Crystal record: HfTiC (P4/nmm)

HfTiC was modelled from HfTiSi (P4/nmm) by replacing Si by C.

Method
VASP relaxed the cell in r2SCAN, with PBE PAW potentials (C, Ti_sv, Hf_pv), a 520 eV cutoff, Gaussian smearing of 0.1 eV. That geometry also served for the hybrid HSE06 (VASP). A copy was also relaxed with PBEsol (VASP).

Computing times, on virtual CPUs of a shared Intel Xeon server
Method | k-points | One run
r2SCAN (VASP) | 11×11×6 | 3.8 min on 1 CPU
PBEsol (VASP) | 11×11×6 | 91 s on 1 CPU
LAK (VASP) | 11×11×6 | 4.1 min on 1 CPU
SCAN+rVV10 (VASP) | 11×11×6 | 2.4 min on 2 CPUs
HSE06 (VASP) | 10×10×6 | 19 min on 16 CPUs
RPA@r2SCAN (VASP) | n/a | 95 min on 16 CPUs
One run is the wall time to compute the 6-atom cell from scratch, at fixed geometry with those k-points, plus any analysis of its bands, orbitals and charges, which differs between methods. HSE06 (VASP) takes its exact exchange from every second k-point along each axis. The RPA's time for a cell covers about twenty starts of its program, on the primitive cell and several k-meshes, which count as one run.

The formation energy's elemental references include diamond-cubic C. HSE06 tends to make a metal's bands too wide and its moments too large, so a GGA is often nearer to measurement. The density of states is a broadened average over interpolated bands, and can be 20% or more from the value at the Fermi level itself.

Structure
The crystal is tetragonal (P4/nmm). Its primitive cell in JSON:
{"lattice_angstrom": [[3.3999, 0.0, 0.0], [0.0, 3.3999, 0.0], [0.0, 0.0, 6.7041]], "species": ["C", "C", "Ti", "Ti", "Hf", "Hf"], "fractional": [[0.5, 0.0, 0.7408], [0.0, 0.5, 0.2592], [0.0, 0.0, 0.0], [0.5, 0.5, 0.0], [0.5, 0.0, 0.3597], [0.0, 0.5, 0.6403]]}

Stability
At 0 K, the machine-learned potential PET-MAD-S 1.6 finds no imaginary vibration in a supercell of 24 atoms. The RPA's numerical error is about 5 meV per atom in a crystal with a clear gap and 15 in one without, or at times three times that, so it doesn't resolve smaller differences. In RPA@r2SCAN (VASP), at the r2SCAN geometry, this crystal's formation energy from the elements is −0.329 eV/atom.

Properties
Property | Method and value
Formation energy (eV/atom) | r2SCAN gives −0.414, PBEsol gives −0.395
Volume per atom (Å³) | r2SCAN gives 12.92, PBEsol gives 12.61
Density of states at E_F (states/eV per atom) | r2SCAN gives 0.53, HSE06 gives 0.35, PBEsol gives 0.56

It has no band gap in r2SCAN, and the states at the Fermi level are mainly Ti d and Hf d. It has none in HSE06 either.